Relaxed structures: Zn5S3Se2

Films of Zn5S3Se2 with (100) faces were cut to different thicknesses. Each has the bulk's composition, and bare surfaces. Indices refer to the conventional cell of the ordered crystal (Imm2). On the cubic axes of the simpler crystal in which S and Se aren't told apart, (100) is of the type {110}. The in-plane lattice was held at the bulk's, and all atoms relaxed.

Zn5S3Se2 (Imm2), relaxed in r2SCAN (VASP):
{"group": "Imm2", "cell": {"a": 3.889, "b": 19.439, "c": 5.491}, "sites": [["S", "2b", 0, 0.5, 0.7486], ["S", "4d", 0, 0.2995, 0.7498], ["Se", "4d", 0, 0.1018, 0.7509], ["Zn", "2a", 0, 0, 0.0099], ["Zn", "4d", 0, 0.2045, 0.0097], ["Zn", "4d", 0, 0.4001, 0.9854]]}

Zn5S3Se2 (Imm2), relaxed in PBEsol (GPAW):
{"group": "Imm2", "cell": {"a": 3.864, "b": 19.321, "c": 5.461}, "sites": [["S", "2b", 0, 0.5, 0.2516], ["S", "4d", 0, 0.2996, 0.2501], ["Se", "4d", 0, 0.1019, 0.2489], ["Zn", "2a", 0, 0, 0.9903], ["Zn", "4d", 0, 0.2046, 0.9899], ["Zn", "4d", 0, 0.4001, 0.0151]]}

The (100) surface of Zn5S3Se2 (Imm2), 3.9 Å film, relaxed in r2SCAN (VASP):
20
Lattice="5.4917 0 0 0 19.441 0 0 0 14.9338" pbc="T T F"
Se 1.578 7.723 6.091
Se 1.578 11.718 6.091
S 1.578 3.824 6.475
S 1.578 15.617 6.475
S 1.577 0 6.577
Zn 2.571 9.72 6.951
Zn 2.554 5.778 7.08
Zn 2.554 13.663 7.08
Zn 2.513 1.932 7.316
Zn 2.513 17.509 7.316
Zn 5.259 7.789 7.618
Zn 5.259 11.652 7.618
Zn 5.3 3.943 7.854
Zn 5.3 15.498 7.854
Zn 5.317 0 7.983
S 4.323 9.72 8.357
S 4.324 5.897 8.459
S 4.324 13.544 8.459
Se 4.324 1.997 8.843
Se 4.324 17.444 8.843

The (100) surface of Zn5S3Se2 (Imm2), 3.9 Å film, relaxed in PBEsol (GPAW):
20
Lattice="5.4613 0 0 0 19.3213 0 0 0 14.9338" pbc="T T F"
Se 1.57 7.672 6.086
Se 1.57 11.649 6.086
S 1.571 3.801 6.459
S 1.571 15.52 6.459
S 1.568 0 6.566
Zn 2.553 9.661 6.964
Zn 2.541 5.742 7.098
Zn 2.541 13.579 7.098
Zn 2.497 1.922 7.325
Zn 2.497 17.399 7.325
Zn 5.227 7.739 7.609
Zn 5.227 11.582 7.609
Zn 5.272 3.918 7.836
Zn 5.272 15.403 7.836
Zn 5.284 0 7.97
S 4.298 9.661 8.367
S 4.302 5.859 8.475
S 4.302 13.462 8.475
Se 4.301 1.988 8.848
Se 4.301 17.333 8.848

The (100) surface of Zn5S3Se2 (Imm2), 5.8 Å film, relaxed in r2SCAN (VASP):
30
Lattice="5.4917 0 0 0 19.441 0 0 0 16.8677" pbc="T T F"
Se 1.405 7.746 6.298
Se 1.405 11.694 6.298
S 1.389 0 6.387
S 1.419 3.889 6.417
S 1.419 15.552 6.417
Zn 2.454 1.931 6.848
Zn 2.454 17.51 6.848
Zn 2.573 5.767 6.901
Zn 2.587 9.72 6.889
Zn 2.573 13.674 6.901
Zn 0.249 0 8.434
Se 4.27 1.963 8.434
Zn 0.224 3.955 8.434
S 4.287 5.835 8.434
Zn 0.161 7.777 8.434
S 4.289 9.72 8.434
Zn 0.161 11.664 8.434
S 4.287 13.606 8.434
Zn 0.224 15.486 8.434
Se 4.27 17.478 8.434
Zn 2.454 1.931 10.02
Zn 2.573 5.767 9.966
Zn 2.587 9.72 9.979
Zn 2.573 13.674 9.966
Zn 2.454 17.51 10.02
S 1.389 0 10.481
S 1.419 3.889 10.45
S 1.419 15.552 10.45
Se 1.405 7.746 10.569
Se 1.405 11.694 10.569

The (100) surface of Zn5S3Se2 (Imm2), 5.8 Å film, relaxed in PBEsol (GPAW):
30
Lattice="5.4613 0 0 0 19.3213 0 0 0 16.8677" pbc="T T F"
Se 1.388 7.7 6.297
Se 1.388 11.621 6.297
S 1.372 0 6.387
S 1.402 3.867 6.415
S 1.402 15.454 6.415
Zn 2.437 1.921 6.87
Zn 2.557 5.733 6.917
Zn 2.568 9.661 6.912
Zn 2.557 13.588 6.917
Zn 2.437 17.4 6.87
Zn 0.26 0 8.434
Se 4.258 1.955 8.434
Zn 0.237 3.938 8.434
S 4.273 5.805 8.434
Zn 0.175 7.73 8.434
S 4.278 9.661 8.434
Zn 0.175 11.591 8.434
S 4.273 13.516 8.434
Zn 0.237 15.383 8.434
Se 4.258 17.366 8.434
Zn 2.437 1.921 9.998
Zn 2.557 5.733 9.951
Zn 2.568 9.661 9.956
Zn 2.557 13.588 9.951
Zn 2.437 17.4 9.998
S 1.372 0 10.481
S 1.402 3.867 10.453
S 1.402 15.454 10.453
Se 1.388 7.7 10.571
Se 1.388 11.621 10.571

The (100) surface of Zn5S3Se2 (Imm2), 7.7 Å film, relaxed in r2SCAN (VASP):
40
Lattice="5.4917 0 0 0 19.441 0 0 0 18.8015" pbc="T T F"
Se 1.405 7.73 6.208
Se 1.405 11.711 6.208
S 1.39 0 6.402
S 1.421 3.878 6.406
S 1.421 15.563 6.406
Zn 2.5 9.72 6.921
Zn 2.424 1.928 6.95
Zn 2.523 5.769 6.972
Zn 2.523 13.672 6.972
Zn 2.424 17.513 6.95
Zn 0.051 7.776 8.227
Zn 0.051 11.665 8.227
Zn 0.155 3.955 8.326
Zn 0.155 15.486 8.326
Zn 0.189 0 8.368
S 4.225 9.72 8.42
Se 4.226 1.963 8.52
S 4.235 5.83 8.474
S 4.235 13.611 8.474
Se 4.226 17.478 8.52
S 1.49 3.89 10.327
Se 1.48 7.757 10.281
Se 1.48 11.684 10.281
S 1.49 15.551 10.327
S 1.479 0 10.382
Zn 2.935 9.72 10.433
Zn 2.901 5.765 10.475
Zn 2.901 13.676 10.475
Zn 2.797 1.945 10.575
Zn 2.797 17.496 10.575
Zn 5.268 3.951 11.829
Zn 5.268 15.49 11.829
Zn 5.246 0 11.88
Zn 5.17 7.792 11.851
Zn 5.17 11.649 11.851
S 4.167 5.843 12.396
S 4.136 9.72 12.399
S 4.167 13.598 12.396
Se 4.151 1.99 12.594
Se 4.151 17.451 12.594

The (100) surface of Zn5S3Se2 (Imm2), 7.7 Å film, relaxed in PBEsol (GPAW):
40
Lattice="5.4613 0 0 0 19.3213 0 0 0 18.8015" pbc="T T F"
Se 1.393 7.685 6.207
Se 1.393 11.637 6.207
S 1.379 0 6.408
S 1.401 3.853 6.412
S 1.401 15.468 6.412
Zn 2.406 1.919 6.985
Zn 2.498 5.734 6.997
Zn 2.482 9.661 6.953
Zn 2.498 13.588 6.997
Zn 2.406 17.402 6.985
Zn 0.06 7.728 8.224
Zn 0.06 11.593 8.224
Zn 0.162 3.933 8.341
Zn 0.162 15.388 8.341
Zn 0.196 0 8.373
S 4.211 9.661 8.43
Se 4.209 1.953 8.539
S 4.217 5.796 8.48
S 4.217 13.525 8.48
Se 4.209 17.369 8.539
S 1.486 3.864 10.321
Se 1.478 7.708 10.262
Se 1.478 11.613 10.262
S 1.486 15.457 10.321
S 1.48 0 10.371
Zn 2.927 9.661 10.428
Zn 2.892 5.727 10.461
Zn 2.892 13.594 10.461
Zn 2.79 1.932 10.577
Zn 2.79 17.389 10.577
Zn 5.212 0 11.848
Zn 5.229 3.927 11.804
Zn 5.137 7.741 11.817
Zn 5.137 11.58 11.817
Zn 5.229 15.394 11.804
S 4.132 5.808 12.389
S 4.11 9.661 12.394
S 4.132 13.514 12.389
Se 4.124 1.976 12.595
Se 4.124 17.345 12.595
